Orthorhombic YCuAg3Zn2 from first principles

YCuAg3Zn2 was derived from YCu4Zn2 (I4/mmm) by replacing 75% of the Cu by Ag in an ordered pattern.

Method
r2SCAN: meta-GGA DFT (our DFT code), gave the structure
PBEsol: plane-wave DFT (our DFT code), relaxed for itself
PET-OMat-S: machine-learned potential, relaxed for itself
GAM: plane-wave DFT (VASP), relaxed for itself

Computing times, on virtual CPUs of a shared AMD EPYC server
Method | k-points | One run
r2SCAN (our DFT code) | 10×10×10 | 3.9 min on 1 CPU
PBEsol (our DFT code) | 10×10×10 | 2.4 min on 1 CPU
GAM (VASP) | 10×10×10 | not given
r2SCAN+rVV10 (our DFT code) | 10×10×10 | 1.9 min on 1 CPU
PET-OMat-S | n/a | under 1 s on 1 CPU
One run is the wall time to compute the 7-atom cell from scratch, at fixed geometry with those k-points, plus any analysis of its bands, orbitals and charges, which differs between methods.

GAM is a nonseparable gradient functional of the Minnesota family, made for molecules, including those with transition metals. The density of states is a broadened average over interpolated bands, and can be 20% or more from the value at the Fermi level itself.

Structure
data_YCuAg3Zn2
_symmetry_space_group_name_H-M 'Fmm2'
_symmetry_Int_Tables_number 42
_cell_length_a 5.169
_cell_length_b 9.485
_cell_length_c 9.794
_cell_angle_alpha 90
_cell_angle_beta 90
_cell_angle_gamma 90
loop_
_atom_site_label
_atom_site_fract_x
_atom_site_fract_y
_atom_site_fract_z
Cu1 0 0 0.7004
Ag1 0 0 0.2911
Ag2 0 0.3142 0.0069
Zn1 0.25 0.25 0.2527
Y1 0 0 0.9894

Stability
At 0 K, r2SCAN finds no imaginary vibration at the zone centre. Its r2SCAN energy of mixing from YCu4Zn2 and YAg4Zn2 in the I4/mmm structure is +17 meV/atom.

Properties
Property | r2SCAN | PBEsol | PET-OMat-S | GAM
Formation energy (eV/atom) | −0.180 | −0.202 | −0.208 | −0.048
Volume per atom (Å³) | 17.15 | 16.72 | 17.67 | 18.82
Bulk modulus (GPa) | n/a | 105 | 88 | n/a
Density of states within 0.4 eV of E_F (states/eV per atom) | 0.41 | 0.42 | n/a | 0.47
Shear modulus (GPa) | n/a | 28 | 21 | n/a
Debye temperature from elasticity (K) | n/a | 239 | 206 | n/a

It has no band gap in r2SCAN.